Relaxed structures: Sn2PtTe6

Biaxial strain was applied to Sn2PtTe6 in the (10-10) plane. Positive strain is tensile. Indices refer to the conventional cell of the ordered crystal (P-3m1). The atoms and the rest of the lattice relaxed, so that the only stress is the imposed one.

Sn2PtTe6 (P-3m1), relaxed in r2SCAN+rVV10 (VASP):
{"group": "P-3m1", "cell": {"a": 4.117, "c": 18.226}, "sites": [["Pt", "1a", 0, 0, 0], ["Sn", "2c", 0, 0, 0.3175], ["Te", "2d", "1/3", "2/3", 0.0722], ["Te", "2d", "1/3", "2/3", 0.4131], ["Te", "2d", "1/3", "2/3", 0.7805]]}

Sn2PtTe6 (P-3m1), relaxed in rev-vdW-DF2 (VASP):
{"group": "P-3m1", "cell": {"a": 4.173, "c": 17.291}, "sites": [["Pt", "1a", 0, 0, 0], ["Sn", "2c", 0, 0, 0.3229], ["Te", "2d", "1/3", "2/3", 0.0759], ["Te", "2d", "1/3", "2/3", 0.4271], ["Te", "2d", "1/3", "2/3", 0.7841]]}

Sn2PtTe6 (P-3m1), -1.2% biaxial strain in the (10-10) plane, relaxed in r2SCAN+rVV10 (VASP):
{"group": "C2/m", "cell": {"a": 7.201, "b": 4.067, "c": 18.012, "beta": 90.91}, "sites": [["Pt", "2a", 0, 0, 0], ["Sn", "4i", 0.0016, 0, 0.6817], ["Te", "4i", 0.1632, 0.5, 0.219], ["Te", "4i", 0.1651, 0.5, 0.927], ["Te", "4i", 0.1668, 0.5, 0.5851]]}

Sn2PtTe6 (P-3m1), -1.2% biaxial strain in the (10-10) plane, relaxed in rev-vdW-DF2 (VASP):
{"group": "C2/m", "cell": {"a": 7.321, "b": 4.123, "c": 17.086, "beta": 91.0}, "sites": [["Pt", "2a", 0, 0, 0], ["Sn", "4i", 0.0003, 0, 0.3233], ["Te", "4i", 0.1648, 0.5, 0.9235], ["Te", "4i", 0.1655, 0.5, 0.2157], ["Te", "4i", 0.1655, 0.5, 0.5716]]}

Sn2PtTe6 (P-3m1), -2.4% biaxial strain in the (10-10) plane, relaxed in r2SCAN+rVV10 (VASP):
{"group": "C2/m", "cell": {"a": 7.268, "b": 4.018, "c": 17.795, "beta": 91.86}, "sites": [["Pt", "2a", 0, 0, 0], ["Sn", "4i", 0.0022, 0, 0.681], ["Te", "4i", 0.1608, 0.5, 0.2183], ["Te", "4i", 0.1632, 0.5, 0.926], ["Te", "4i", 0.1661, 0.5, 0.5831]]}

Sn2PtTe6 (P-3m1), -2.4% biaxial strain in the (10-10) plane, relaxed in rev-vdW-DF2 (VASP):
{"group": "C2/m", "cell": {"a": 7.424, "b": 4.073, "c": 16.882, "beta": 92.09}, "sites": [["Pt", "2a", 0, 0, 0], ["Sn", "4i", 0.0008, 0, 0.3237], ["Te", "4i", 0.1624, 0.5, 0.923], ["Te", "4i", 0.1643, 0.5, 0.2157], ["Te", "4i", 0.1644, 0.5, 0.5706]]}

Sn2PtTe6 (P-3m1), -3.6% biaxial strain in the (10-10) plane, relaxed in r2SCAN+rVV10 (VASP):
{"group": "C2/m", "cell": {"a": 7.335, "b": 3.968, "c": 17.577, "beta": 92.81}, "sites": [["Pt", "2a", 0, 0, 0], ["Sn", "4i", 0.0017, 0, 0.6796], ["Te", "4i", 0.1596, 0.5, 0.2181], ["Te", "4i", 0.1613, 0.5, 0.9248], ["Te", "4i", 0.1645, 0.5, 0.5803]]}

Sn2PtTe6 (P-3m1), -3.6% biaxial strain in the (10-10) plane, relaxed in rev-vdW-DF2 (VASP):
{"group": "C2/m", "cell": {"a": 7.551, "b": 4.023, "c": 16.683, "beta": 93.76}, "sites": [["Pt", "2a", 0, 0, 0], ["Sn", "4i", 0.0024, 0, 0.3239], ["Te", "4i", 0.1576, 0.5, 0.9224], ["Te", "4i", 0.1615, 0.5, 0.5696], ["Te", "4i", 0.1645, 0.5, 0.2157]]}

Sn2PtTe6 (P-3m1), -3.6% biaxial strain in the (10-10) plane, other dimensions held, relaxed in r2SCAN+rVV10 (VASP):
{"group": "C2/m", "cell": {"a": 7.13, "b": 3.968, "c": 17.574, "beta": 90.0}, "sites": [["Pt", "2a", 0, 0, 0], ["Sn", "4i", 0.0031, 0, 0.3217], ["Te", "4i", 0.1638, 0.5, 0.7813], ["Te", "4i", 0.17, 0.5, 0.0763], ["Te", "4i", 0.1708, 0.5, 0.4223]]}

Sn2PtTe6 (P-3m1), -3.6% biaxial strain in the (10-10) plane, other dimensions held, relaxed in rev-vdW-DF2 (VASP):
{"group": "C2/m", "cell": {"a": 7.228, "b": 4.023, "c": 16.67, "beta": 90.0}, "sites": [["Pt", "2a", 0, 0, 0], ["Sn", "4i", 0.0012, 0, 0.3237], ["Te", "4i", 0.1656, 0.5, 0.7853], ["Te", "4i", 0.1695, 0.5, 0.0789], ["Te", "4i", 0.1695, 0.5, 0.4305]]}
